KCdSbBr5Cl (P1)

KCdSbBr5Cl was built from KCdSbCl6 (P312) by replacing 83.3% of the Cl by Br in an ordered pattern.

We optimised the atoms and lattice with plane-wave r2SCAN in our DFT code. We then ran the hybrid HSE06 (VASP) on the result. For comparison we relaxed it with PBEsol (our DFT code).

Computing times, on virtual CPUs of a shared AMD EPYC server
Method | k-points | One run
r2SCAN (our DFT code) | 4×4×4 | 2.4 min on 1 CPU
PBEsol (our DFT code) | 4×4×4 | 83 s on 1 CPU
LAK (VASP) | 4×4×4 | not given
SCAN+rVV10 (VASP) | 4×4×4 | not given
RS-DDH (VASP) | 3×3×2 | not given
HSE06 (VASP) | 3×3×2 | not given
One run is the wall time to compute the 9-atom cell from scratch, at fixed geometry with those k-points, plus any analysis of its bands, orbitals and charges, which differs between methods. One run of RS-DDH (VASP) leaves out the run for its permittivity.

Spin-orbit coupling is left out of the properties listed below, though the crystal holds Sb. The formation energy's elemental references include the Br2 molecule.

Method | Band gap (eV) | Formation energy (eV/atom) | Volume per atom (Å³) | Mean static permittivity
r2SCAN | 3.30 | −1.251 | 35.00 | 11.9
HSE06 | 3.80 | n/a | n/a | n/a
PBEsol | 2.96 | −1.117 | 34.30 | n/a

In r2SCAN the gap is nearly direct; the valence edge is mainly Br p and Sb s; the conduction edge is mainly Sb p and Br p. Local-orbital LDA in the program CP2K has no result, as its relaxation didn't settle in 14 steps.

At 0 K, r2SCAN finds no imaginary vibration at the zone centre, though PBEsol finds a vibration that is very soft or unstable.

data_KCdSbBr5Cl
_symmetry_space_group_name_H-M 'P1'
_symmetry_Int_Tables_number 1
_cell_length_a 7.106
_cell_length_b 7.118
_cell_length_c 7.127
_cell_angle_alpha 119.01
_cell_angle_beta 91.11
_cell_angle_gamma 91.24
loop_
_atom_site_label
_atom_site_fract_x
_atom_site_fract_y
_atom_site_fract_z
Br1 0.7261 0.6501 0.6455
Br2 0.7202 0.0047 0.3605
Br3 0.7198 0.3655 0.0131
Br4 0.2634 0.6129 0.99
Br5 0.2629 0.9808 0.6088
Cl1 0.2891 0.3704 0.3699
K1 0.0218 0.0193 0.0179
Cd1 0.4987 0.6647 0.3306
Sb1 0.498 0.3317 0.6637